Y2Mn12P7 (P-6)

The starting structure is that of Y2Ni12P7 (P-6), with Ni replaced by Mn.

VASP relaxed the atoms and the lattice in PBE, with PBE PAW potentials (P, Mn_pv, Y_sv), a 520 eV cutoff, Gaussian smearing of 0.1 eV and 3×3×7 k-points along the computed cell's own vectors. The spins are collinear and spin–orbit coupling is left out, so no moment has an orbital part. An atom's moment is the part within a sphere round it, so the atoms' moments needn't add up to the cell's. In a test, such moments on V to Ni lay typically 0.2 to 0.4 μB from measured ordered moments. In a test, a search of spin orders like the one below ended with antiparallel spins for three in four known antiferromagnets, and with parallel ones for seven in eight ferromagnets.

Computing times, on virtual CPUs of a shared Intel Xeon server
Method | k-points | Work | Runs | Total CPU time
PBE (VASP) | 3×3×7 | 1 cell of 21 atoms, relaxed | 4 | 3.5 h
A total includes any relaxation, mostly from another method's geometry, and further runs for band edges, spin states, other properties or references, whose cells and meshes can differ.

The PBE formation energy is against the pure elements, each relaxed by the same method, and has no fitted corrections. In a test on known compounds, such values lay typically 0.05 eV per atom from measured enthalpies, and over 0.18 in one case of ten. It doesn't show whether the crystal is stable against other compounds.

The crystal is hexagonal, P-6 (No. 174), with a = 9.282 Å, c = 3.599 Å. These and the sites are of the conventional cell, and the computed one has 21 atoms.

Element | Site | Position | Spin moment in PBE (μB)
P | 3j | 0.1191, 0.4113, 0 | −0.06
P | 3k | 0.4071, 0.2790, 1/2 | −0.04
P | 1a | 0, 0, 0 | −0.02
Mn | 3j | 0.0484, 0.6251, 0 | 1.54
Mn | 3j | 0.2755, 0.1184, 0 | −0.45
Mn | 3k | 0.4384, 0.0442, 1/2 | 1.77
Mn | 3k | 0.1241, 0.2280, 1/2 | 2.55
Y | 1e | 2/3, 1/3, 0 | −0.06
Y | 1d | 1/3, 2/3, 1/2 | −0.08

Property | Method and value
Net spin moment of the 21-atom cell | PBE gives 15.94 μB
Formation energy | PBE gives −0.711 eV/atom
Volume | PBE gives 12.79 Å³ per atom

In PBE the state given has antiparallel spins that don't cancel, and no gap or one of under 0.1 eV. Its spins started with sizes of 4 μB on Mn. The crystal was first relaxed from a start with parallel spins, and two other patterns of signs were then tried at that geometry. The first state is the one given. The nearest other had antiparallel spins that don't cancel, with a net moment of 12.21 μB for this cell, and lay 11 meV per atom of Mn above it. An order that wasn't tried may lie lower. The relaxation kept the symmetry of the atoms and their starting spins. Any distortions of under 0.02 Å were then averaged out.